Relaxed structures: Ca2Pd3Ge

In Ca2Pd3Ge, every Ca atom was replaced by In, Sn or Pb. Each began in the structure of Ca2Pd3Ge, and the atoms and the lattice relaxed within its symmetry.

Ca2Pd3Ge (R-3m), relaxed in PBE:
{"group": "R-3m", "cell": {"a": 5.667, "c": 12.413}, "sites": [["Ca", "6c", 0, 0, 0.1282], ["Ge", "3b", 0, 0, 0.5], ["Pd", "9e", 0, 0.5, 0]]}

In2Pd3Ge (R-3m), held on the lattice of Ca2Pd3Ge, relaxed in PBE:
{"group": "R-3m", "cell": {"a": 5.667, "c": 12.414}, "sites": [["Ge", "3b", 0, 0, 0.5], ["In", "6c", 0, 0, 0.1288], ["Pd", "9e", 0, 0.5, 0]]}
